Rb2K2Sr3CaAs4 (Fmm2)

This crystal was modelled from RbKCa2Sb2 (P4mm) by replacing 75% of the Ca by Sr in an ordered pattern, then replacing Sb by As.

r2SCAN: meta-GGA DFT (our DFT code), gave the structure
HSE06: hybrid DFT (VASP), at the r2SCAN geometry
PBEsol: plane-wave DFT (our DFT code), relaxed for itself

Computing times, on virtual CPUs of a shared AMD EPYC server
Method | k-points | One run
r2SCAN (our DFT code) | 4×4×4 | 2.3 min on 1 CPU
PBEsol (our DFT code) | 4×4×4 | 77 s on 1 CPU
r2SCAN+D3(BJ) (our DFT code) | 4×4×4 | 1.8 min on 1 CPU
HSE06 (VASP) | 2×2×2 | not given
DD-r2SCANH (VASP) | 2×2×2 | not given
One run is the wall time to compute the 12-atom cell from scratch, at fixed geometry with those k-points, plus any analysis of its bands, orbitals and charges, which differs between methods. One run of DD-r2SCANH (VASP) leaves out the run for its permittivity.

The crystal is orthorhombic (Fmm2). Its primitive cell in extended XYZ format, in Å:
12
Lattice="-5.3893 5.3896 0 -5.3893 -5.3896 0 5.3893 0 7.8356" pbc="T T T"
K -2.282 -2.695 1.936
K -3.108 2.695 1.936
Sr 2.695 0 4.976
Sr -2.695 0 4.976
Sr 0 2.695 4.936
Ca 0 -2.695 5.009
Rb -5.389 -5.103 0.136
Rb -5.389 -0.286 0.136
As 0 -0.128 3.501
As -5.389 0.128 3.501
As -2.632 -2.695 6.483
As -2.757 2.695 6.483

At 0 K, r2SCAN finds no imaginary vibration at the zone centre.

Property | Method and value
Band gap (eV) | r2SCAN gives 1.34, HSE06 gives 1.52, PBEsol gives 0.87
Formation energy (eV/atom) | r2SCAN gives −0.987, PBEsol gives −0.788
Volume per atom (Å³) | r2SCAN gives 37.93, PBEsol gives 36.83
Bulk modulus (GPa) | PBEsol gives 19
Harmonic-mean electron mass (m_e) | r2SCAN gives 0.252, PBEsol gives 0.217
Harmonic-mean hole mass (m_e) | r2SCAN gives 0.95, PBEsol gives 0.82

In r2SCAN the gap is indirect; the valence edge is mainly As p. The hybrid DD-r2SCANH in the program VASP disagrees on the band gap, giving 2.13 eV.